Pd2Ni4ZnCd5 (I4/mmm)

This crystal was derived from PdNi2Zn3 (P4/mmm) by replacing 83.3% of the Zn by Cd in an ordered pattern.

r2SCAN: meta-GGA DFT, gave the structure
HSE06: hybrid DFT, relaxed for itself
PBEsol: plane-wave DFT, relaxed for itself
SevenNet-0: machine-learned potential, relaxed for itself

Computing times, on virtual CPUs of a shared AMD EPYC server
Method | k-points | One run
r2SCAN | 8×8×8 | 2.7 min on 1 CPU
PBEsol | 8×8×8 | 98 s on 1 CPU
r2SCAN+rVV10 | 8×8×8 | 56 s on 2 CPUs
HSE06 | 8×8×8 | 75 s on 16 CPUs
SevenNet-0 | n/a | under 1 s on 1 CPU
One run is the wall time to compute the 12-atom cell from scratch, at fixed geometry with those k-points, plus any analysis of its bands, orbitals and charges, which differs between methods.

The properties listed below are for a state with no moment on Ni. HSE06 tends to make a metal's bands too wide and its moments too large, so a GGA is often nearer to measurement. The density of states is a broadened average over interpolated bands, and can be 20% or more from the value at the Fermi level itself.

Property | r2SCAN | HSE06 | PBEsol | SevenNet-0
Formation energy (eV/atom) | −0.125 | −0.192 | −0.141 | −0.145
Volume per atom (Å³) | 14.91 | 15.11 | 14.62 | 15.43
Bulk modulus (GPa) | n/a | n/a | 141 | 121
Density of states within 0.4 eV of E_F (states/eV per atom) | 0.41 | 0.30 | 0.42 | n/a
Shear modulus (GPa) | n/a | n/a | 43 | 26
Debye temperature from elasticity (K) | n/a | n/a | 280 | 222

It has no band gap in r2SCAN. It has none in HSE06 either.

At 0 K, r2SCAN finds no imaginary vibration at the zone centre. Its r2SCAN energy of mixing from PdNi2Zn3 and PdNi2Cd3 in the P4/mmm structure is +11 meV/atom.

The crystal is tetragonal, I4/mmm (No. 139), with a = 4.172 Å, c = 20.565 Å. Its sites are Ni 8g (0, 1/2, 0.0733); Cd 2b (0, 0, 1/2), 4e (0, 0, 0.3422), 4e (0, 0, 0.1571); Zn 2a (0, 0, 0); Pd 4d (0, 1/2, 1/4).